Relaxed structures: InGa4As2Sb3

A uniaxial stress strained InGa4As2Sb3 along [0001]. Positive strain is tensile. Indices refer to the conventional cell of the ordered crystal (R3m). The atoms and the rest of the lattice relaxed, so that the only stress is the imposed one.

InGa4As2Sb3 (R3m), relaxed in HISS:
{"group": "R3m", "cell": {"a": 4.245, "c": 51.978}, "sites": [["As", "3a", 0, 0, 0.0507], ["As", "3a", 0, 0, 0.4451], ["Ga", "3a", 0, 0, 0.0036], ["Ga", "3a", 0, 0, 0.2007], ["Ga", "3a", 0, 0, 0.3981], ["Ga", "3a", 0, 0, 0.6021], ["In", "3a", 0, 0, 0.7958], ["Sb", "3a", 0, 0, 0.2513], ["Sb", "3a", 0, 0, 0.6528], ["Sb", "3a", 0, 0, 0.8498]]}

InGa4As2Sb3 (R3m), relaxed in HSE06:
{"group": "R3m", "cell": {"a": 4.276, "c": 52.347}, "sites": [["As", "3a", 0, 0, 0.0507], ["As", "3a", 0, 0, 0.4451], ["Ga", "3a", 0, 0, 0.0036], ["Ga", "3a", 0, 0, 0.2007], ["Ga", "3a", 0, 0, 0.398], ["Ga", "3a", 0, 0, 0.6021], ["In", "3a", 0, 0, 0.7958], ["Sb", "3a", 0, 0, 0.2513], ["Sb", "3a", 0, 0, 0.6528], ["Sb", "3a", 0, 0, 0.8498]]}

InGa4As2Sb3 (R3m), -1.5% uniaxial strain along [0001], relaxed in r2SCAN:
{"group": "R3m", "cell": {"a": 4.285, "c": 51.51}, "sites": [["As", "3a", 0, 0, 0.0509], ["As", "3a", 0, 0, 0.4451], ["Ga", "3a", 0, 0, 0.0035], ["Ga", "3a", 0, 0, 0.2005], ["Ga", "3a", 0, 0, 0.3977], ["Ga", "3a", 0, 0, 0.602], ["In", "3a", 0, 0, 0.7955], ["Sb", "3a", 0, 0, 0.2516], ["Sb", "3a", 0, 0, 0.653], ["Sb", "3a", 0, 0, 0.85]]}

InGa4As2Sb3 (R3m), -1.5% uniaxial strain along [0001], relaxed in PBEsol:
{"group": "R3m", "cell": {"a": 4.272, "c": 51.331}, "sites": [["As", "3a", 0, 0, 0.0511], ["As", "3a", 0, 0, 0.4452], ["Ga", "3a", 0, 0, 0.0036], ["Ga", "3a", 0, 0, 0.2005], ["Ga", "3a", 0, 0, 0.3976], ["Ga", "3a", 0, 0, 0.6021], ["In", "3a", 0, 0, 0.7955], ["Sb", "3a", 0, 0, 0.2515], ["Sb", "3a", 0, 0, 0.653], ["Sb", "3a", 0, 0, 0.85]]}

InGa4As2Sb3 (R3m), -1.5% uniaxial strain along [0001], relaxed in HSE06:
{"group": "R3m", "cell": {"a": 4.289, "c": 51.563}, "sites": [["As", "3a", 0, 0, 0.0509], ["As", "3a", 0, 0, 0.4453], ["Ga", "3a", 0, 0, 0.0034], ["Ga", "3a", 0, 0, 0.2005], ["Ga", "3a", 0, 0, 0.3979], ["Ga", "3a", 0, 0, 0.602], ["In", "3a", 0, 0, 0.7956], ["Sb", "3a", 0, 0, 0.2515], ["Sb", "3a", 0, 0, 0.6529], ["Sb", "3a", 0, 0, 0.85]]}

InGa4As2Sb3 (R3m), -0.75% uniaxial strain along [0001], relaxed in r2SCAN:
{"group": "R3m", "cell": {"a": 4.278, "c": 51.902}, "sites": [["As", "3a", 0, 0, 0.0508], ["As", "3a", 0, 0, 0.445], ["Ga", "3a", 0, 0, 0.0036], ["Ga", "3a", 0, 0, 0.2007], ["Ga", "3a", 0, 0, 0.3978], ["Ga", "3a", 0, 0, 0.6021], ["In", "3a", 0, 0, 0.7956], ["Sb", "3a", 0, 0, 0.2515], ["Sb", "3a", 0, 0, 0.6529], ["Sb", "3a", 0, 0, 0.85]]}

InGa4As2Sb3 (R3m), -0.75% uniaxial strain along [0001], relaxed in PBEsol:
{"group": "R3m", "cell": {"a": 4.265, "c": 51.722}, "sites": [["As", "3a", 0, 0, 0.051], ["As", "3a", 0, 0, 0.445], ["Ga", "3a", 0, 0, 0.0037], ["Ga", "3a", 0, 0, 0.2006], ["Ga", "3a", 0, 0, 0.3977], ["Ga", "3a", 0, 0, 0.6022], ["In", "3a", 0, 0, 0.7956], ["Sb", "3a", 0, 0, 0.2514], ["Sb", "3a", 0, 0, 0.6529], ["Sb", "3a", 0, 0, 0.8499]]}

InGa4As2Sb3 (R3m), -0.75% uniaxial strain along [0001], relaxed in HSE06:
{"group": "R3m", "cell": {"a": 4.282, "c": 51.955}, "sites": [["As", "3a", 0, 0, 0.5548], ["As", "3a", 0, 0, 0.9492], ["Ga", "3a", 0, 0, 0.3979], ["Ga", "3a", 0, 0, 0.6021], ["Ga", "3a", 0, 0, 0.7994], ["Ga", "3a", 0, 0, 0.9965], ["In", "3a", 0, 0, 0.2043], ["Sb", "3a", 0, 0, 0.1501], ["Sb", "3a", 0, 0, 0.3472], ["Sb", "3a", 0, 0, 0.7486]]}

InGa4As2Sb3 (R3m), +0.75% uniaxial strain along [0001], relaxed in r2SCAN:
{"group": "R3m", "cell": {"a": 4.266, "c": 52.687}, "sites": [["As", "3a", 0, 0, 0.0506], ["As", "3a", 0, 0, 0.4448], ["Ga", "3a", 0, 0, 0.0038], ["Ga", "3a", 0, 0, 0.2009], ["Ga", "3a", 0, 0, 0.3979], ["Ga", "3a", 0, 0, 0.6023], ["In", "3a", 0, 0, 0.7958], ["Sb", "3a", 0, 0, 0.2513], ["Sb", "3a", 0, 0, 0.6528], ["Sb", "3a", 0, 0, 0.8498]]}

InGa4As2Sb3 (R3m), +0.75% uniaxial strain along [0001], relaxed in PBEsol:
{"group": "R3m", "cell": {"a": 4.252, "c": 52.504}, "sites": [["As", "3a", 0, 0, 0.5552], ["As", "3a", 0, 0, 0.9492], ["Ga", "3a", 0, 0, 0.3976], ["Ga", "3a", 0, 0, 0.6022], ["Ga", "3a", 0, 0, 0.7992], ["Ga", "3a", 0, 0, 0.9961], ["In", "3a", 0, 0, 0.2042], ["Sb", "3a", 0, 0, 0.1503], ["Sb", "3a", 0, 0, 0.3472], ["Sb", "3a", 0, 0, 0.7487]]}

InGa4As2Sb3 (R3m), +0.75% uniaxial strain along [0001], relaxed in HSE06:
{"group": "R3m", "cell": {"a": 4.27, "c": 52.74}, "sites": [["As", "3a", 0, 0, 0.555], ["As", "3a", 0, 0, 0.9494], ["Ga", "3a", 0, 0, 0.3978], ["Ga", "3a", 0, 0, 0.6019], ["Ga", "3a", 0, 0, 0.7992], ["Ga", "3a", 0, 0, 0.9963], ["In", "3a", 0, 0, 0.2041], ["Sb", "3a", 0, 0, 0.1502], ["Sb", "3a", 0, 0, 0.3473], ["Sb", "3a", 0, 0, 0.7487]]}

InGa4As2Sb3 (R3m), +1.5% uniaxial strain along [0001], relaxed in r2SCAN:
{"group": "R3m", "cell": {"a": 4.26, "c": 53.079}, "sites": [["As", "3a", 0, 0, 0.0505], ["As", "3a", 0, 0, 0.4447], ["Ga", "3a", 0, 0, 0.0038], ["Ga", "3a", 0, 0, 0.2009], ["Ga", "3a", 0, 0, 0.398], ["Ga", "3a", 0, 0, 0.6024], ["In", "3a", 0, 0, 0.7958], ["Sb", "3a", 0, 0, 0.2513], ["Sb", "3a", 0, 0, 0.6527], ["Sb", "3a", 0, 0, 0.8498]]}

InGa4As2Sb3 (R3m), +1.5% uniaxial strain along [0001], relaxed in PBEsol:
{"group": "R3m", "cell": {"a": 4.246, "c": 52.895}, "sites": [["As", "3a", 0, 0, 0.0507], ["As", "3a", 0, 0, 0.4447], ["Ga", "3a", 0, 0, 0.0039], ["Ga", "3a", 0, 0, 0.2009], ["Ga", "3a", 0, 0, 0.3979], ["Ga", "3a", 0, 0, 0.6025], ["In", "3a", 0, 0, 0.7958], ["Sb", "3a", 0, 0, 0.2512], ["Sb", "3a", 0, 0, 0.6527], ["Sb", "3a", 0, 0, 0.8497]]}

InGa4As2Sb3 (R3m), +1.5% uniaxial strain along [0001], relaxed in HISS:
{"group": "R3m", "cell": {"a": 4.233, "c": 52.759}, "sites": [["As", "3a", 0, 0, 0.5551], ["As", "3a", 0, 0, 0.9495], ["Ga", "3a", 0, 0, 0.3977], ["Ga", "3a", 0, 0, 0.6018], ["Ga", "3a", 0, 0, 0.7991], ["Ga", "3a", 0, 0, 0.9963], ["In", "3a", 0, 0, 0.2041], ["Sb", "3a", 0, 0, 0.1503], ["Sb", "3a", 0, 0, 0.3474], ["Sb", "3a", 0, 0, 0.7488]]}

InGa4As2Sb3 (R3m), +1.5% uniaxial strain along [0001], relaxed in HSE06:
{"group": "R3m", "cell": {"a": 4.264, "c": 53.133}, "sites": [["As", "3a", 0, 0, 0.0505], ["As", "3a", 0, 0, 0.4449], ["Ga", "3a", 0, 0, 0.0038], ["Ga", "3a", 0, 0, 0.2009], ["Ga", "3a", 0, 0, 0.3981], ["Ga", "3a", 0, 0, 0.6023], ["In", "3a", 0, 0, 0.7959], ["Sb", "3a", 0, 0, 0.2512], ["Sb", "3a", 0, 0, 0.6526], ["Sb", "3a", 0, 0, 0.8497]]}

InGa4As2Sb3 (R3m), +1.5% uniaxial strain along [0001], other dimensions held, relaxed in r2SCAN:
{"group": "R3m", "cell": {"a": 4.272, "c": 53.079}, "sites": [["As", "3a", 0, 0, 0.5553], ["As", "3a", 0, 0, 0.9495], ["Ga", "3a", 0, 0, 0.3976], ["Ga", "3a", 0, 0, 0.602], ["Ga", "3a", 0, 0, 0.7991], ["Ga", "3a", 0, 0, 0.9962], ["In", "3a", 0, 0, 0.2042], ["Sb", "3a", 0, 0, 0.1502], ["Sb", "3a", 0, 0, 0.3473], ["Sb", "3a", 0, 0, 0.7487]]}

InGa4As2Sb3 (R3m), +1.5% uniaxial strain along [0001], other dimensions held, relaxed in PBEsol:
{"group": "R3m", "cell": {"a": 4.258, "c": 52.895}, "sites": [["As", "3a", 0, 0, 0.5552], ["As", "3a", 0, 0, 0.9493], ["Ga", "3a", 0, 0, 0.3976], ["Ga", "3a", 0, 0, 0.6021], ["Ga", "3a", 0, 0, 0.7991], ["Ga", "3a", 0, 0, 0.9961], ["In", "3a", 0, 0, 0.2042], ["Sb", "3a", 0, 0, 0.1503], ["Sb", "3a", 0, 0, 0.3473], ["Sb", "3a", 0, 0, 0.7488]]}

InGa4As2Sb3 (R3m), +1.5% uniaxial strain along [0001], other dimensions held, relaxed in HSE06:
{"group": "R3m", "cell": {"a": 4.276, "c": 53.133}, "sites": [["As", "3a", 0, 0, 0.5551], ["As", "3a", 0, 0, 0.9495], ["Ga", "3a", 0, 0, 0.3977], ["Ga", "3a", 0, 0, 0.6019], ["Ga", "3a", 0, 0, 0.7992], ["Ga", "3a", 0, 0, 0.9963], ["In", "3a", 0, 0, 0.2041], ["Sb", "3a", 0, 0, 0.1503], ["Sb", "3a", 0, 0, 0.3473], ["Sb", "3a", 0, 0, 0.7488]]}
